Relaxed structures: V2WMoS8

One point defect at a time was put into V2WMoS8: W-on-V antisite (site 1 of 2); Mo-on-V antisite (site 2 of 2). The perfect cell has 24 atoms. Its lattice was held, and the atoms relaxed.

A neutral W-on-V antisite (site 1 of 2) in V2WMoS8 (Pmm2), 24-atom cell, relaxed in PBE+D3(BJ) (GPAW):
{"group": "Amm2", "cell": {"a": 11.785, "b": 6.292, "c": 10.923}, "sites": [["Mo", "4e", 0.5, 0.2496, 0.5831], ["S", "4c", 0.1298, 0, 0.8307], ["S", "4c", 0.1299, 0, 0.3308], ["S", "4c", 0.3676, 0, 0.1661], ["S", "4c", 0.3701, 0, 0.6694], ["S", "8f", 0.1286, 0.2499, 0.587], ["S", "8f", 0.37, 0.2455, 0.9147], ["V", "2a", 0, 0, 0.1654], ["V", "2a", 0, 0, 0.6655], ["V", "2b", 0.5, 0, 0.8324], ["W", "2b", 0.5, 0, 0.3326], ["W", "4d", 0, 0.2499, 0.9185]]}

A neutral Mo-on-V antisite (site 2 of 2) in V2WMoS8 (Pmm2), 24-atom cell, relaxed in PBE+D3(BJ) (GPAW):
{"group": "Amm2", "cell": {"a": 11.785, "b": 6.292, "c": 10.923}, "sites": [["Mo", "2a", 0, 0, 0.667], ["Mo", "4e", 0.5, 0.25, 0.0826], ["S", "4c", 0.1302, 0, 0.3308], ["S", "4c", 0.1327, 0, 0.8339], ["S", "4c", 0.3701, 0, 0.6691], ["S", "4c", 0.3703, 0, 0.1693], ["S", "8f", 0.1303, 0.2452, 0.0853], ["S", "8f", 0.3724, 0.2499, 0.413], ["V", "2a", 0, 0, 0.1669], ["V", "2b", 0.5, 0, 0.3333], ["V", "2b", 0.5, 0, 0.8333], ["W", "4d", 0, 0.2498, 0.9176]]}
